Relaxed structures: MgTe

Films of MgTe with (11-20) faces were cut to different thicknesses. Each has the bulk's composition, and bare surfaces. The in-plane lattice was held at the bulk's, and all atoms relaxed.

The (11-20) surface of MgTe (P63mc), 6.8 Å film, relaxed in PBEsol (VASP):
12
Lattice="7.4132 0 0 0 7.9017 0 0 0 17.5625" pbc="T T F"
Te 2.758 1.499 6.328
Te 6.465 6.403 6.328
Mg 0.18 0.894 6.946
Mg 3.886 7.008 6.946
Mg 3.504 2.585 8.781
Te 6.373 2.589 8.781
Te 2.667 5.312 8.781
Mg 7.211 5.317 8.781
Mg 0.18 0.894 10.617
Mg 3.886 7.008 10.617
Te 2.758 1.499 11.235
Te 6.465 6.403 11.235

The (11-20) surface of MgTe (P63mc), 11.4 Å film, relaxed in PBEsol (VASP):
20
Lattice="7.4132 0 0 0 7.9017 0 0 0 22.1249" pbc="T T F"
Te 2.807 1.475 6.319
Te 6.514 6.427 6.319
Mg 0.28 0.847 7.075
Mg 3.986 7.055 7.075
Mg 3.578 2.618 8.706
Mg 7.285 5.283 8.706
Te 6.403 2.615 8.77
Te 2.696 5.286 8.77
Te 2.702 1.338 11.062
Mg 7.301 1.324 11.062
Mg 3.595 6.577 11.062
Te 6.409 6.564 11.062
Mg 3.578 2.618 13.419
Te 6.403 2.615 13.355
Te 2.696 5.286 13.355
Mg 7.285 5.283 13.419
Mg 0.28 0.847 15.05
Mg 3.986 7.055 15.05
Te 2.807 1.475 15.806
Te 6.514 6.427 15.806

The (11-20) surface of MgTe (P63mc), 16.0 Å film, relaxed in PBEsol (VASP):
28
Lattice="7.4132 0 0 0 7.9017 0 0 0 26.6874" pbc="T T F"
Te 2.834 1.469 6.311
Te 6.541 6.432 6.311
Mg 0.309 0.847 7.085
Mg 4.016 7.055 7.085
Mg 3.614 2.627 8.685
Mg 7.321 5.275 8.685
Te 6.436 2.611 8.789
Te 2.73 5.291 8.789
Te 2.724 1.329 11.027
Te 6.431 6.572 11.027
Mg 7.335 1.317 11.089
Mg 3.628 6.584 11.089
Mg 3.611 2.617 13.344
Te 6.408 2.645 13.344
Te 2.701 5.256 13.344
Mg 7.318 5.285 13.344
Mg 7.335 1.317 15.598
Mg 3.628 6.584 15.598
Te 2.724 1.329 15.66
Te 6.431 6.572 15.66
Te 6.436 2.611 17.899
Te 2.73 5.291 17.899
Mg 3.614 2.627 18.002
Mg 7.321 5.275 18.002
Mg 0.309 0.847 19.602
Mg 4.016 7.055 19.602
Te 2.834 1.469 20.377
Te 6.541 6.432 20.377

The (11-20) surface of MgTe (P63mc), 20.5 Å film, relaxed in PBEsol (VASP):
36
Lattice="7.4132 0 0 0 7.9017 0 0 0 31.2498" pbc="T T F"
Te 2.85 1.467 6.308
Te 6.557 6.435 6.308
Mg 0.327 0.846 7.09
Mg 4.034 7.056 7.09
Mg 3.632 2.628 8.679
Mg 7.338 5.273 8.679
Te 6.453 2.611 8.794
Te 2.747 5.291 8.794
Te 2.74 1.328 11.019
Te 6.447 6.574 11.019
Mg 7.351 1.319 11.098
Mg 3.644 6.583 11.098
Mg 3.633 2.624 13.325
Mg 7.34 5.278 13.325
Te 6.428 2.641 13.359
Te 2.722 5.261 13.359
Te 2.731 1.319 15.625
Mg 7.351 1.313 15.625
Mg 3.645 6.588 15.625
Te 6.437 6.582 15.625
Mg 3.633 2.624 17.925
Te 6.428 2.641 17.891
Te 2.722 5.261 17.891
Mg 7.34 5.278 17.925
Te 2.74 1.328 20.231
Mg 7.351 1.319 20.152
Mg 3.644 6.583 20.152
Te 6.447 6.574 20.231
Te 6.453 2.611 22.456
Te 2.747 5.291 22.456
Mg 3.632 2.628 22.571
Mg 7.338 5.273 22.571
Mg 0.327 0.846 24.16
Mg 4.034 7.056 24.16
Te 2.85 1.467 24.942
Te 6.557 6.435 24.942
